Relaxed structures: HfO2

The amount of N in HfO2 was varied, by putting it in place of one O atom (site 3 of 3) in cells of 24 and 12 atoms. In each cell the atoms and the lattice relaxed.

N substituting for O (site 3 of 3) in HfO2 (P21212), 6.25% N, spin-polarized, relaxed in PBEsol (VASP):
24
Lattice="-5.0982 -0.0365 -4.8758 5.1367 -0.0018 -4.916 0.0016 -5.1366 -4.9161" pbc="T T T"
O 0.018 -5.153 -11.883
Hf 1.46 -3.721 -11.157
O -1.627 -3.508 -10.319
O 0.926 -4.286 -9.304
O -4.239 -4.245 -9.268
O -0.889 -0.896 -9.268
Hf -1.085 -4.049 -8.472
Hf 3.994 -3.994 -8.482
Hf 1.138 -1.138 -8.405
O -2.52 -2.615 -7.761
O 2.574 -2.574 -7.741
O 2.57 -5.134 -7.385
O 0.021 -2.613 -7.348
Hf 1.46 -3.72 -6.232
Hf -1.416 -1.458 -6.24
Hf 3.72 -1.46 -6.232
O 1.689 -1.689 -5.451
O -1.709 -3.426 -5.409
N -3.448 -1.687 -5.411
O -0.85 -0.924 -4.388
Hf 1.151 -1.151 -3.599
O -0.003 -2.568 -2.469
O -2.524 -0.019 -2.432
O 0.033 -0.033 -2.046

N substituting for O (site 3 of 3) in HfO2 (P21212), 12.5% N, spin-polarized, relaxed in PBEsol (VASP):
12
Lattice="-0.0375 0.0373 4.9176 5.1241 0.0369 -0.0392 0.0373 5.1239 0.0394" pbc="T T T"
O 0.871 0.9 0.513
O 4.261 4.29 0.513
Hf 3.996 1.165 1.324
Hf 1.142 4.019 1.4
O 2.575 2.586 2.041
O 2.567 0.041 2.433
O 5.12 2.594 2.433
O 0.028 5.133 2.895
Hf 1.425 1.458 3.584
Hf 3.704 3.736 3.584
O 3.394 1.767 4.395
N 1.661 3.5 4.392
